Relaxed structures from a DFT study of Mg on Si's site in Si (Fd-3m)

They can include metastable forms and reference structures, such as a clean host or a free molecule. Learned potentials proposed many of the starting structures, and made any amorphous part.

A periodic cell (MgSi53), relaxed in HSE06:
54
Lattice="8.1665 -8.1665 0 8.1665 0 8.1665 0 -8.1665 8.1665" pbc="T T T"
Si 4.772 -3.394 2.066
Si 7.31 -5.933 2.277
Si 2.232 -0.852 2.276
Si 8.826 -10.25 3.438
Si 6.081 -7.505 3.438
Si 3.395 -4.771 3.402
Si 7.494 -8.838 4.774
Si 4.745 -6.123 4.788
Si 10.219 -6.114 4.775
Si 2.043 -3.422 4.789
Si 7.5 -3.366 4.788
Si 4.798 -0.666 4.787
Si 8.878 -12.944 6.131
Si 6.128 -10.204 6.129
Si 11.585 -10.209 6.12
Si 3.39 -7.452 6.131
Si 8.856 -7.477 6.129
Si 6.124 -4.747 6.12
Si 7.52 -11.556 7.468
Si 4.776 -8.812 7.468
Si 10.223 -8.842 7.473
Si 2.063 -6.106 7.482
Si 7.491 -6.11 7.474
Si 12.937 -6.139 7.468
Si 4.77 -3.396 7.5
Si 10.194 -3.395 7.469
Si 7.477 -0.685 7.477
Si 6.14 -12.926 8.794
Si 11.575 -12.925 8.798
Si 3.408 -10.192 8.796
Si 8.861 -10.194 8.846
Si 14.3 -10.198 8.796
Si 6.138 -7.472 8.846
Si 11.576 -7.482 8.846
Si 8.85 -4.756 8.846
Mg 8.851 -15.65 9.014
Si 10.235 -11.559 10.179
Si 12.943 -8.854 10.179
Si 7.504 -8.829 10.197
Si 4.773 -6.099 10.18
Si 10.208 -6.124 10.194
Si 7.477 -3.389 10.18
Si 11.63 -15.616 11.603
Si 8.886 -12.871 11.603
Si 14.304 -12.923 11.563
Si 6.148 -10.184 11.568
Si 11.576 -10.195 11.564
Si 8.856 -7.476 11.576
Si 12.941 -11.558 12.916
Si 10.218 -8.837 12.932
Si 7.494 -6.116 12.932
Si 14.318 -15.668 14.293
Si 11.585 -12.914 14.294
Si 8.834 -10.179 14.295

A periodic cell (MgSi53), relaxed in DD-RSH-CAM:
54
Lattice="8.1665 -8.1665 0 8.1665 0 8.1665 0 -8.1665 8.1665" pbc="T T T"
Si 4.772 -3.394 2.053
Si 7.317 -5.94 2.264
Si 2.226 -0.845 2.264
Si 8.821 -10.242 3.436
Si 6.089 -7.51 3.436
Si 3.404 -4.762 3.407
Si 7.493 -8.839 4.78
Si 4.75 -6.128 4.779
Si 10.22 -6.112 4.78
Si 2.039 -3.417 4.78
Si 7.502 -3.372 4.781
Si 4.794 -0.664 4.78
Si 8.877 -12.937 6.133
Si 6.126 -10.207 6.133
Si 11.583 -10.208 6.117
Si 3.397 -7.453 6.133
Si 8.856 -7.476 6.134
Si 6.124 -4.75 6.117
Si 7.517 -11.557 7.472
Si 4.775 -8.816 7.471
Si 10.223 -8.844 7.475
Si 2.087 -6.082 7.469
Si 7.489 -6.109 7.474
Si 12.939 -6.135 7.473
Si 4.771 -3.395 7.491
Si 10.197 -3.393 7.474
Si 7.451 -0.71 7.466
Si 6.134 -12.919 8.804
Si 11.584 -12.916 8.808
Si 3.414 -10.198 8.805
Si 8.859 -10.196 8.849
Si 14.29 -10.208 8.811
Si 6.138 -7.473 8.848
Si 11.572 -7.478 8.847
Si 8.854 -4.76 8.848
Mg 8.852 -15.647 8.971
Si 10.235 -11.558 10.183
Si 12.936 -8.85 10.182
Si 7.498 -8.835 10.201
Si 4.775 -6.099 10.183
Si 10.214 -6.118 10.204
Si 7.481 -3.395 10.182
Si 11.623 -15.611 11.603
Si 8.89 -12.878 11.602
Si 14.306 -12.926 11.569
Si 6.141 -10.193 11.571
Si 11.573 -10.193 11.569
Si 8.855 -7.478 11.574
Si 12.939 -11.56 12.916
Si 10.217 -8.833 12.935
Si 7.498 -6.117 12.935
Si 14.312 -15.663 14.294
Si 11.586 -12.913 14.301
Si 8.838 -10.184 14.296
